Relaxed structures: PbSnO2

Sheets with different numbers of (001) layers were taken from layered PbSnO2, stacked as in the bulk. Each sheet stands free in vacuum, and its atoms and in-plane lattice relaxed.

A sheet of PbSnO2 (P4mm), 5 layers, relaxed in rev-vdW-DF2 (VASP):
20
Lattice="3.9172 0 0 0 3.9172 0 0 0 34.793" pbc="T T F"
Pb 1.959 1.959 6.219
O 1.959 0 7.478
O 0 1.959 7.478
Sn 0 0 8.597
Pb 1.959 1.959 11.207
O 1.959 0 12.486
O 0 1.959 12.486
Sn 0 0 13.579
Pb 1.959 1.959 16.225
O 1.959 0 17.506
O 0 1.959 17.506
Sn 0 0 18.596
Pb 1.959 1.959 21.248
O 1.959 0 22.526
O 0 1.959 22.526
Sn 0 0 23.621
Pb 1.959 1.959 26.279
O 1.959 0 27.539
O 0 1.959 27.539
Sn 0 0 28.664
